Relaxed structures: TaNbW2O8

In TaNbW2O8, every O atom was replaced by S or Se. Each began in the structure of TaNbW2O8, and the atoms and the lattice relaxed within its symmetry.

TaNbW2S8 (Pm), unstable to distortion according to a learned potential, relaxed in PBEsol (VASP):
{"group": "Pm", "cell": {"a": 5.419, "b": 3.202, "c": 12.217, "beta": 90.02}, "sites": [["Nb", "1b", 0.5008, 0.5, 0.2539], ["S", "1a", 0.2122, 0, 0.6732], ["S", "1a", 0.2253, 0, 0.1716], ["S", "1a", 0.7799, 0, 0.8201], ["S", "1a", 0.7802, 0, 0.3371], ["S", "1b", 0.2786, 0.5, 0.9138], ["S", "1b", 0.2803, 0.5, 0.4303], ["S", "1b", 0.7118, 0.5, 0.5771], ["S", "1b", 0.7269, 0.5, 0.0769], ["Ta", "1a", 0.0021, 0, 0.9968], ["W", "1a", 0.0006, 0, 0.5038], ["W", "1b", 0.5015, 0.5, 0.7452]]}

TaNbW2Se8 (Pm), unstable to distortion according to a learned potential, relaxed in PBEsol (VASP):
{"group": "Pm", "cell": {"a": 5.67, "b": 3.32, "c": 12.84, "beta": 90.02}, "sites": [["Nb", "1b", 0.5006, 0.5, 0.2534], ["Se", "1a", 0.2039, 0, 0.6751], ["Se", "1a", 0.2128, 0, 0.1745], ["Se", "1a", 0.7901, 0, 0.8187], ["Se", "1a", 0.7914, 0, 0.3334], ["Se", "1b", 0.2887, 0.5, 0.9169], ["Se", "1b", 0.2907, 0.5, 0.4316], ["Se", "1b", 0.7026, 0.5, 0.5746], ["Se", "1b", 0.7156, 0.5, 0.0751], ["Ta", "1a", 0.0017, 0, 0.9974], ["W", "1a", 0.0006, 0, 0.5034], ["W", "1b", 0.5012, 0.5, 0.746]]}
